Relaxed structures: AlCu

Films of AlCu with (11-20) faces were cut to different thicknesses. Each has the bulk's composition, and bare surfaces. The in-plane lattice was held at the bulk's, and all atoms relaxed.

The (11-20) surface of AlCu (P-6m2), 5.6 Å film, relaxed in PBE (Quantum ESPRESSO):
8
Lattice="4.0539 0 0 0 4.8405 0 0 0 17.1943" pbc="T T F"
Al 2.027 4.12 6.541
Cu 0 0.686 6.844
Al 2.027 1.715 7.787
Cu 0 3.16 7.753
Cu 0 0.74 9.441
Al 2.027 4.136 9.407
Cu 0 3.106 10.35
Al 2.027 1.7 10.654

The (11-20) surface of AlCu (P-6m2), 5.6 Å film, relaxed in LDA (SIESTA):
8
Lattice="4.0021 0 0 0 4.7079 0 0 0 17.1943" pbc="T T F"
Al 2.001 3.989 6.473
Cu 0 0.675 6.897
Cu 0 3.085 7.794
Al 2.001 1.667 7.86
Al 2.001 4.021 9.334
Cu 0 0.731 9.4
Cu 0 3.029 10.298
Al 2.001 1.635 10.722

The (11-20) surface of AlCu (P-6m2), 7.0 Å film, relaxed in PBE (Quantum ESPRESSO):
10
Lattice="4.0539 0 0 0 4.8405 0 0 0 18.5925" pbc="T T F"
Al 2.027 4.099 6.473
Cu 0 0.645 6.805
Al 2.027 1.693 7.797
Cu 0 3.178 7.863
Cu 0 0.87 9.296
Al 2.027 4.104 9.296
Cu 0 3.178 10.73
Al 2.027 1.693 10.796
Cu 0 0.645 11.787
Al 2.027 4.099 12.119

The (11-20) surface of AlCu (P-6m2), 7.0 Å film, relaxed in LDA (SIESTA):
10
Lattice="4.0021 0 0 0 4.7079 0 0 0 18.5925" pbc="T T F"
Al 2.001 3.975 6.484
Cu 0 0.627 6.89
Al 2.001 1.65 7.844
Cu 0 3.097 7.957
Cu 0 0.835 9.296
Al 2.001 4.005 9.296
Cu 0 3.097 10.636
Al 2.001 1.65 10.748
Cu 0 0.627 11.702
Al 2.001 3.975 12.109

The (11-20) surface of AlCu (P-6m2), 8.4 Å film, relaxed in PBE (Quantum ESPRESSO):
12
Lattice="4.0539 0 0 0 4.8405 0 0 0 19.9906" pbc="T T F"
Al 2.027 4.073 6.455
Cu 0 0.598 6.883
Al 2.027 1.688 7.785
Cu 0 3.136 7.906
Al 2.027 4.13 9.267
Cu 0 0.897 9.374
Cu 0 3.317 10.616
Al 2.027 1.71 10.724
Cu 0 0.715 12.084
Al 2.027 4.108 12.205
Cu 0 3.018 13.107
Al 2.027 1.652 13.536

The (11-20) surface of AlCu (P-6m2), 8.4 Å film, relaxed in LDA (SIESTA):
12
Lattice="4.0021 0 0 0 4.7079 0 0 0 19.9906" pbc="T T F"
Al 2.001 3.954 6.455
Cu 0 0.565 7.019
Al 2.001 1.65 7.846
Cu 0 3.041 7.995
Al 2.001 4.033 9.253
Cu 0 0.881 9.42
Cu 0 3.235 10.571
Al 2.001 1.679 10.738
Cu 0 0.687 11.996
Al 2.001 4.004 12.145
Cu 0 2.919 12.971
Al 2.001 1.6 13.536

The (11-20) surface of AlCu (P-6m2), 9.8 Å film, relaxed in PBE (Quantum ESPRESSO):
14
Lattice="4.0539 0 0 0 4.8405 0 0 0 21.3887" pbc="T T F"
Al 2.027 4.064 6.51
Cu 0 0.586 6.898
Al 2.027 1.671 7.788
Cu 0 3.119 7.888
Al 2.027 4.103 9.274
Cu 0 0.879 9.396
Al 2.027 1.727 10.694
Cu 0 3.311 10.694
Cu 0 0.879 11.993
Al 2.027 4.103 12.115
Cu 0 3.119 13.5
Al 2.027 1.671 13.601
Cu 0 0.586 14.491
Al 2.027 4.064 14.879

The (11-20) surface of AlCu (P-6m2), 9.8 Å film, relaxed in LDA (SIESTA):
14
Lattice="4.0021 0 0 0 4.7079 0 0 0 21.3887" pbc="T T F"
Al 2.001 3.942 6.549
Cu 0 0.555 7.043
Al 2.001 1.629 7.86
Cu 0 3.032 8.034
Al 2.001 4.008 9.297
Cu 0 0.851 9.446
Al 2.001 1.69 10.694
Cu 0 3.231 10.694
Cu 0 0.851 11.943
Al 2.001 4.008 12.092
Cu 0 3.032 13.355
Al 2.001 1.629 13.529
Cu 0 0.555 14.346
Al 2.001 3.942 14.84
